Relaxed structures: Y2NiGe6

In Y2NiGe6, one Y atom in 8 (10-fold site) was replaced by Zr, La or Hf. All runs used one cell of 36 atoms, in which the atoms and the lattice relaxed.

Y2NiGe6 (Pm), relaxed in r2SCAN:
{"group": "Pm", "cell": {"a": 3.968, "b": 4.054, "c": 10.883, "beta": 100.49}, "sites": [["Ge", "1a", 0.2706, 0, 0.5396], ["Ge", "1a", 0.3849, 0, 0.7703], ["Ge", "1b", 0.1207, 0.5, 0.2411], ["Ge", "1b", 0.5478, 0.5, 0.0954], ["Ge", "1b", 0.7667, 0.5, 0.5369], ["Ge", "1b", 0.8846, 0.5, 0.7689], ["Ni", "1b", 0.4409, 0.5, 0.8814], ["Y", "1a", 0.6647, 0, 0.3287], ["Y", "1a", 0.9988, 0, 0.9972]]}

Y2NiGe6 (Pm), relaxed in PBEsol:
{"group": "Pm", "cell": {"a": 3.943, "b": 4.013, "c": 10.78, "beta": 100.49}, "sites": [["Ge", "1a", 0.2684, 0, 0.5362], ["Ge", "1a", 0.3847, 0, 0.7696], ["Ge", "1b", 0.1231, 0.5, 0.2464], ["Ge", "1b", 0.5488, 0.5, 0.0976], ["Ge", "1b", 0.7661, 0.5, 0.5338], ["Ge", "1b", 0.8845, 0.5, 0.7682], ["Ni", "1b", 0.4417, 0.5, 0.8829], ["Y", "1a", 0.6631, 0, 0.3262], ["Y", "1a", 0.9994, 0, 0.9987]]}

Y2NiGe6 (Pm), relaxed in HSE06:
{"group": "Pm", "cell": {"a": 3.958, "b": 4.044, "c": 10.86, "beta": 100.47}, "sites": [["Ge", "1a", 0.1217, 0, 0.243], ["Ge", "1a", 0.5483, 0, 0.0963], ["Ge", "1a", 0.7658, 0, 0.536], ["Ge", "1a", 0.8845, 0, 0.7684], ["Ge", "1b", 0.2703, 0.5, 0.5387], ["Ge", "1b", 0.3849, 0.5, 0.7699], ["Ni", "1a", 0.441, 0, 0.8815], ["Y", "1b", 0.6644, 0.5, 0.3281], ["Y", "1b", 0.9991, 0.5, 0.9977]]}

Zr substituting for Y (10-fold site) in Y2NiGe6 (Pm), 1 in 8, relaxed in r2SCAN:
36
Lattice="8.0584 0 0 -4.0292 -7.9314 -0.0018 0 1.9804 -10.6072" pbc="T T T"
Ge -2.015 -3.968 -9.57
Ge 2.015 -3.968 -9.57
Ge 1.99 -0.004 -9.577
Ge 6.069 -0.004 -9.577
Ge -2.055 -5.986 -7.997
Ge 2.055 -5.986 -7.997
Ge 1.975 -1.952 -7.997
Ge 6.083 -1.952 -7.997
Y 0 -3.995 -7.131
Y 4.029 -3.942 -7.129
Zr 0 -0.002 -7.078
Y 4.029 -0.002 -7.136
Ge 0 -1.978 -4.953
Ge 2.004 0.008 -4.956
Ge 6.055 0.008 -4.956
Ge 0 -5.958 -4.903
Ge 4.029 -5.961 -4.949
Ge -2.014 -3.958 -4.931
Ge 2.014 -3.958 -4.931
Ge 4.029 -1.98 -4.896
Ge 4.029 -5.955 -2.461
Ge -2.015 -3.967 -2.457
Ge 2.015 -3.967 -2.457
Ge 0 -1.972 -2.469
Ge 1.996 0 -2.461
Ge 6.062 0 -2.461
Ge 0 -5.967 -2.442
Ge 4.029 -1.975 -2.435
Ni -2.018 -5.951 -1.253
Ni 2.018 -5.951 -1.253
Ni 2.004 -1.982 -1.256
Ni 6.054 -1.982 -1.256
Y 4.029 -7.925 -0.023
Y 0 -3.976 -0.032
Y 4.029 -3.959 -0.019
Y 4.029 -0.01 -0.013

Zr substituting for Y (10-fold site) in Y2NiGe6 (Pm), 1 in 8, relaxed in PBEsol:
36
Lattice="7.9793 0 0 -3.9896 -7.886 -0.0014 0 1.9696 -10.5111" pbc="T T T"
Y 3.99 1.959 -10.506
Ge -1.996 -3.944 -9.464
Ge 1.996 -3.944 -9.464
Ge 1.966 -0.002 -9.466
Ge 6.013 -0.002 -9.466
Ge -2.036 -5.946 -7.87
Ge 2.036 -5.946 -7.87
Ge 1.955 -1.944 -7.87
Ge 6.025 -1.944 -7.87
Y 0 -3.973 -7.091
Y 3.99 -3.915 -7.089
Zr 0 -0.001 -7.05
Y 3.99 -0.001 -7.098
Ge 0 -5.921 -4.892
Ge 3.99 -5.925 -4.939
Ge -1.994 -3.943 -4.916
Ge 1.994 -3.943 -4.916
Ge 0 -1.965 -4.943
Ge 3.99 -1.966 -4.886
Ge 1.983 0 -4.941
Ge 5.996 0 -4.941
Ge 0 -1.964 -2.455
Ge 0 -5.934 -2.427
Ge 3.99 -5.917 -2.447
Ge -1.995 -3.943 -2.441
Ge 1.995 -3.943 -2.441
Ge 3.99 -1.96 -2.419
Ge 1.978 0 -2.446
Ge 6.002 0 -2.446
Ni -1.999 -5.916 -1.229
Ni 1.999 -5.916 -1.229
Ni 1.984 -1.97 -1.229
Ni 5.996 -1.97 -1.229
Y 3.99 -7.877 -0.007
Y 0 -3.954 -0.013
Y 3.99 -3.932 -0.001

Zr substituting for Y (10-fold site) in Y2NiGe6 (Pm), 1 in 8, relaxed in HSE06:
36
Lattice="8.0347 0 0 -4.0173 -7.9153 -0.0021 0 1.976 -10.5808" pbc="T T T"
Ge -2.009 -3.96 -9.537
Ge 2.009 -3.96 -9.537
Ge 1.98 -0.003 -9.541
Ge 6.054 -0.003 -9.541
Ge -2.05 -5.973 -7.952
Ge 2.05 -5.973 -7.952
Ge 1.968 -1.95 -7.952
Ge 6.067 -1.95 -7.952
Y 0 -3.991 -7.122
Y 4.017 -3.93 -7.119
Zr 0 -0.002 -7.069
Y 4.017 -0.002 -7.129
Ge 0 -1.977 -4.954
Ge 2.001 0.005 -4.953
Ge 6.033 0.005 -4.953
Ge 0 -5.948 -4.902
Ge 4.017 -5.947 -4.95
Ge -2.007 -3.951 -4.928
Ge 2.007 -3.951 -4.928
Ge 4.017 -1.974 -4.894
Ge 4.017 -5.942 -2.463
Ge -2.009 -3.959 -2.455
Ge 2.009 -3.959 -2.455
Ge 0 -1.969 -2.471
Ge 1.99 0 -2.46
Ge 6.044 0 -2.46
Ge 0 -5.956 -2.441
Ge 4.017 -1.97 -2.431
Ni -2.013 -5.939 -1.25
Ni 2.013 -5.939 -1.25
Ni 1.996 -1.978 -1.252
Ni 6.039 -1.978 -1.252
Y 4.017 -7.908 -0.02
Y 0 -3.968 -0.028
Y 4.017 -3.95 -0.014
Y 4.017 -0.01 -0.007

Zr substituting for Y (10-fold site) in Y2NiGe6 (Pm), 1 in 8, relaxed in HISS:
36
Lattice="8.0125 0 0 -4.0063 -7.8743 -0.0021 0 1.9658 -10.5489" pbc="T T T"
Ge -2.004 -3.941 -9.509
Ge 2.004 -3.941 -9.509
Ge 1.975 -0.004 -9.516
Ge 6.037 -0.004 -9.516
Ge -2.044 -5.943 -7.949
Ge 2.044 -5.943 -7.949
Ge 1.964 -1.94 -7.948
Ge 6.049 -1.94 -7.948
Y 0 -3.97 -7.091
Y 4.006 -3.911 -7.088
Y 4.006 -0.003 -7.099
Zr 0 -0.003 -7.036
Ge 0 -5.921 -4.873
Ge 4.006 -5.915 -4.92
Ge -2.002 -3.923 -4.902
Ge 2.002 -3.923 -4.902
Ge 0 -1.969 -4.924
Ge 4.006 -1.963 -4.864
Ge 1.998 0.013 -4.927
Ge 6.014 0.013 -4.927
Ge 4.006 -5.915 -2.454
Ge 0 -1.958 -2.462
Ge 1.986 -0.001 -2.454
Ge 6.026 -0.001 -2.454
Ge 0 -5.923 -2.432
Ge -2.004 -3.94 -2.449
Ge 2.004 -3.94 -2.449
Ge 4.006 -1.962 -2.422
Ni -2.007 -5.909 -1.25
Ni 2.007 -5.909 -1.25
Ni 1.99 -1.968 -1.253
Ni 6.022 -1.968 -1.253
Y 4.006 -7.868 -0.028
Y 0 -3.948 -0.036
Y 4.006 -3.931 -0.022
Y 4.006 -0.01 -0.016

La substituting for Y (10-fold site) in Y2NiGe6 (Pm), 1 in 8, relaxed in r2SCAN:
36
Lattice="8.1347 0 0 -4.0674 -7.9605 -0.0003 0 1.9897 -10.7933" pbc="T T T"
Ge -2.033 -3.979 -9.793
Ge 2.033 -3.979 -9.793
Ge 2.059 0 -9.785
Ge 6.076 0 -9.785
Ge -2.003 -5.944 -8.244
Ge 2.003 -5.944 -8.244
Ge 2.063 -2.015 -8.242
Ge 6.071 -2.015 -8.242
Y 0 -3.969 -7.238
Y 4.067 -3.988 -7.24
La 0 0.002 -7.233
Y 4.067 0.002 -7.24
Ge 0 -5.966 -4.957
Ge -2.034 -3.989 -4.982
Ge 2.034 -3.989 -4.982
Ge 4.067 -1.986 -4.957
Ge 4.067 -5.937 -4.919
Ge 0 -2.01 -4.915
Ge 2.07 -0.012 -4.947
Ge 6.065 -0.012 -4.947
Ge 0 -5.957 -2.479
Ge 4.067 -5.973 -2.461
Ge -2.032 -3.979 -2.488
Ge 2.032 -3.979 -2.488
Ge 0 -1.995 -2.454
Ge 4.067 -2 -2.48
Ge 2.042 -0.001 -2.475
Ge 6.093 -0.001 -2.475
Ni -2.03 -5.967 -1.287
Ni 2.03 -5.967 -1.287
Ni 2.04 -1.993 -1.281
Ni 6.094 -1.993 -1.281
Y 4.067 -3.989 -0.051
Y 4.067 0.008 -0.056
Y 0 -3.972 -0.039
Y 0 -0.006 -0.038

La substituting for Y (10-fold site) in Y2NiGe6 (Pm), 1 in 8, relaxed in PBEsol:
36
Lattice="8.0522 0 0 -4.0261 -7.91 -0.0028 0 1.9737 -10.6897" pbc="T T T"
Ge -2.012 -3.958 -9.675
Ge 2.012 -3.958 -9.675
Ge 2.041 -0.004 -9.669
Ge 6.011 -0.004 -9.669
Ge -1.98 -5.913 -8.111
Ge 1.98 -5.913 -8.111
Ge 2.045 -2.003 -8.109
Ge 6.007 -2.003 -8.109
Y 4.026 -3.973 -7.201
Y 0 -3.94 -7.199
La 0 -0.002 -7.189
Y 4.026 -0.002 -7.195
Ge -2.014 -3.962 -4.97
Ge 2.014 -3.962 -4.97
Ge 0 -5.929 -4.948
Ge 4.026 -5.911 -4.908
Ge 0 -1.999 -4.903
Ge 4.026 -1.983 -4.948
Ge 2.043 -0.008 -4.933
Ge 6.01 -0.008 -4.933
Ge 0 -5.917 -2.465
Ge -2.012 -3.953 -2.475
Ge 2.012 -3.953 -2.475
Ge 4.026 -1.988 -2.465
Ge 2.022 0 -2.46
Ge 6.03 0 -2.46
Ge 4.026 -5.938 -2.444
Ge 0 -1.98 -2.437
Ni -2.009 -5.928 -1.26
Ni 2.009 -5.928 -1.26
Ni 2.02 -1.98 -1.254
Ni 6.032 -1.98 -1.254
Y 0 -7.901 -0.043
Y 4.026 -3.966 -0.037
Y 0 -3.946 -0.025
Y 0 -0.007 -0.021

La substituting for Y (10-fold site) in Y2NiGe6 (Pm), 1 in 8, relaxed in HSE06:
36
Lattice="8.1116 0 0 -4.0558 -7.9428 -0.0019 0 1.9832 -10.7697" pbc="T T T"
Ge -2.027 -3.972 -9.763
Ge 2.027 -3.972 -9.763
Ge 2.055 -0.002 -9.754
Ge 6.057 -0.002 -9.754
Ge -1.995 -5.934 -8.207
Ge 1.995 -5.934 -8.207
Ge 2.059 -2.011 -8.205
Ge 6.052 -2.011 -8.205
Y 0 -3.959 -7.229
Y 4.056 -3.984 -7.231
La 0 0 -7.227
Y 4.056 0 -7.228
Ge 0 -5.953 -4.957
Ge -2.028 -3.984 -4.981
Ge 2.028 -3.984 -4.981
Ge 4.056 -1.986 -4.957
Ge 4.056 -5.93 -4.92
Ge 0 -2.005 -4.915
Ge 2.06 -0.013 -4.946
Ge 6.051 -0.013 -4.946
Ge 4.056 -5.962 -2.46
Ge 0 -5.942 -2.48
Ge -2.028 -3.969 -2.489
Ge 2.028 -3.969 -2.489
Ge 0 -1.986 -2.453
Ge 4.056 -1.996 -2.48
Ge 2.038 0 -2.474
Ge 6.073 0 -2.474
Ni -2.024 -5.952 -1.285
Ni 2.024 -5.952 -1.285
Ni 2.035 -1.988 -1.278
Ni 6.077 -1.988 -1.278
Y 4.056 0.008 -0.051
Y 0 -3.961 -0.035
Y 4.056 -3.98 -0.048
Y 0 -0.006 -0.032

La substituting for Y (10-fold site) in Y2NiGe6 (Pm), 1 in 8, relaxed in HISS:
36
Lattice="8.0915 0 0 -4.0457 -7.9021 0.001 0 1.9769 -10.7425" pbc="T T T"
Ge -2.022 -3.948 -9.741
Ge 2.022 -3.948 -9.741
Ge 2.05 0.002 -9.732
Ge 6.042 0.002 -9.732
Ge -1.99 -5.898 -8.205
Ge 1.99 -5.898 -8.205
Ge 2.055 -1.997 -8.204
Ge 6.037 -1.997 -8.204
Y 4.046 -3.957 -7.201
Y 0 -3.935 -7.199
La 0 0.005 -7.201
Y 4.046 0.004 -7.2
Ge -2.023 -3.969 -4.954
Ge 2.023 -3.969 -4.954
Ge 0 -5.918 -4.926
Ge 4.046 -5.891 -4.89
Ge 0 -1.988 -4.887
Ge 4.046 -1.968 -4.927
Ge 2.057 -0.021 -4.921
Ge 6.034 -0.021 -4.921
Ge 0 -5.912 -2.469
Ge 4.046 -5.93 -2.451
Ge -2.022 -3.949 -2.483
Ge 2.022 -3.949 -2.483
Ge 4.046 -1.985 -2.471
Ge 2.032 0 -2.469
Ge 6.059 0 -2.469
Ge 0 -1.978 -2.445
Ni -2.019 -5.921 -1.285
Ni 2.019 -5.921 -1.285
Ni 2.03 -1.977 -1.279
Ni 6.062 -1.977 -1.279
Y 4.046 -3.959 -0.053
Y 4.046 0.008 -0.058
Y 0 -3.941 -0.041
Y 0 -0.006 -0.04

Hf substituting for Y (10-fold site) in Y2NiGe6 (Pm), 1 in 8, relaxed in r2SCAN:
36
Lattice="8.0545 0 0 -4.0273 -7.9283 -0.002 0 1.9795 -10.5915" pbc="T T T"
Ge -2.014 -3.966 -9.551
Ge 2.014 -3.966 -9.551
Ge 1.982 -0.004 -9.561
Ge 6.072 -0.004 -9.561
Ge -2.063 -5.993 -7.974
Ge 2.063 -5.993 -7.974
Ge 1.965 -1.944 -7.974
Ge 6.09 -1.944 -7.974
Y 0 -3.998 -7.123
Y 4.027 -3.936 -7.121
Hf 0 -0.002 -7.062
Y 4.027 -0.002 -7.125
Ge 0 -1.973 -4.954
Ge 1.995 0.008 -4.958
Ge 6.06 0.008 -4.958
Ge 0 -5.955 -4.899
Ge 4.027 -5.963 -4.949
Ge -2.013 -3.957 -4.927
Ge 2.013 -3.957 -4.927
Ge 4.027 -1.98 -4.893
Ge 4.027 -5.951 -2.46
Ge -2.014 -3.966 -2.455
Ge 2.014 -3.966 -2.455
Ge 0 -1.971 -2.469
Ge 1.994 0.001 -2.46
Ge 6.06 0.001 -2.46
Ge 0 -5.968 -2.44
Ge 4.027 -1.972 -2.433
Ni -2.018 -5.949 -1.25
Ni 2.018 -5.949 -1.25
Ni 2.003 -1.981 -1.256
Ni 6.052 -1.981 -1.256
Y 4.027 -7.919 -0.022
Y 0 -3.978 -0.032
Y 4.027 -3.955 -0.016
Y 4.027 -0.011 -0.007

Hf substituting for Y (10-fold site) in Y2NiGe6 (Pm), 1 in 8, relaxed in PBEsol:
36
Lattice="7.9768 0 0 -3.9884 -7.8839 -0.0015 0 1.969 -10.4981" pbc="T T T"
Y 3.988 -1.96 -10.496
Y 3.988 1.957 -10.488
Ge 1.96 -0.002 -9.452
Ge 6.017 -0.002 -9.452
Ge -1.995 -3.943 -9.449
Ge 1.995 -3.943 -9.449
Ge -2.043 -5.95 -7.851
Ge 2.043 -5.95 -7.851
Ge 1.946 -1.938 -7.851
Ge 6.03 -1.938 -7.851
Y 0 -3.977 -7.085
Y 3.988 -3.91 -7.082
Y 3.988 -0.001 -7.089
Hf 0 -0.001 -7.04
Ge 0 -5.92 -4.889
Ge 3.988 -5.926 -4.939
Ge -1.993 -3.942 -4.913
Ge 1.993 -3.942 -4.913
Ge 0 -1.962 -4.944
Ge 3.988 -1.966 -4.882
Ge 1.977 0.001 -4.943
Ge 6 0.001 -4.943
Ge 0 -1.965 -2.455
Ge 0 -5.936 -2.425
Ge 3.988 -5.913 -2.446
Ge -1.994 -3.943 -2.439
Ge 1.994 -3.943 -2.439
Ge 3.988 -1.958 -2.417
Ge 1.976 0.001 -2.445
Ge 6.001 0.001 -2.445
Ni -1.999 -5.915 -1.227
Ni 1.999 -5.915 -1.227
Ni 1.983 -1.969 -1.229
Ni 5.994 -1.969 -1.229
Y 3.988 -7.873 -0.007
Y 0 -3.955 -0.013

Hf substituting for Y (10-fold site) in Y2NiGe6 (Pm), 1 in 8, relaxed in HSE06:
36
Lattice="8.0336 0 0 -4.0168 -7.9128 -0.002 0 1.9755 -10.5711" pbc="T T T"
Ge -2.009 -3.959 -9.525
Ge 2.009 -3.959 -9.525
Ge 1.975 -0.003 -9.533
Ge 6.058 -0.003 -9.533
Ge -2.055 -5.976 -7.937
Ge 2.055 -5.976 -7.937
Ge 1.963 -1.944 -7.937
Ge 6.071 -1.944 -7.937
Y 0 -3.992 -7.116
Y 4.017 -3.926 -7.113
Hf 0 -0.002 -7.059
Y 4.017 -0.002 -7.122
Ge 0 -1.974 -4.954
Ge 1.996 0.006 -4.955
Ge 6.037 0.006 -4.955
Ge 0 -5.946 -4.899
Ge 4.017 -5.947 -4.948
Ge -2.007 -3.95 -4.926
Ge 2.007 -3.95 -4.926
Ge 4.017 -1.973 -4.892
Ge 4.017 -5.938 -2.461
Ge -2.009 -3.958 -2.454
Ge 2.009 -3.958 -2.454
Ge 0 -1.969 -2.47
Ge 1.989 0.001 -2.46
Ge 6.044 0.001 -2.46
Ge 0 -5.956 -2.439
Ge 4.017 -1.968 -2.43
Ni 1.996 -1.977 -1.253
Ni 6.038 -1.977 -1.253
Ni -2.013 -5.937 -1.249
Ni 2.013 -5.937 -1.249
Y 4.017 -7.904 -0.02
Y 0 -3.969 -0.028
Y 4.017 -3.947 -0.011
Y 4.017 -0.011 -0.004

Hf substituting for Y (10-fold site) in Y2NiGe6 (Pm), 1 in 8, relaxed in HISS:
36
Lattice="8.0019 0 0 -4.0009 -7.8755 -0.0034 0 1.9644 -10.5396" pbc="T T T"
Ge -2.001 -3.943 -9.499
Ge 2.001 -3.943 -9.499
Ge 1.967 -0.006 -9.508
Ge 6.035 -0.006 -9.508
Ge -2.047 -5.952 -7.936
Ge 2.047 -5.952 -7.936
Ge 1.955 -1.937 -7.935
Ge 6.047 -1.937 -7.935
Y 0 -3.975 -7.087
Y 4.001 -3.911 -7.084
Y 4.001 -0.005 -7.093
Hf 0 -0.004 -7.025
Ge 0 -5.923 -4.873
Ge 4.001 -5.921 -4.922
Ge -2 -3.924 -4.899
Ge 2 -3.924 -4.899
Ge 0 -1.969 -4.926
Ge 4.001 -1.966 -4.864
Ge 1.99 0.012 -4.928
Ge 6.011 0.012 -4.928
Ge 4.001 -5.91 -2.456
Ge 0 -1.959 -2.464
Ge 1.98 0 -2.452
Ge 6.022 0 -2.452
Ge 0 -5.929 -2.434
Ge -2 -3.94 -2.447
Ge 2 -3.94 -2.447
Ge 4.001 -1.959 -2.424
Ni 1.988 -1.968 -1.254
Ni 6.014 -1.968 -1.254
Ni -2.005 -5.91 -1.25
Ni 2.005 -5.91 -1.25
Y 4.001 -7.867 -0.03
Y 0 -3.952 -0.037
Y 4.001 -3.93 -0.02
Y 4.001 -0.011 -0.012
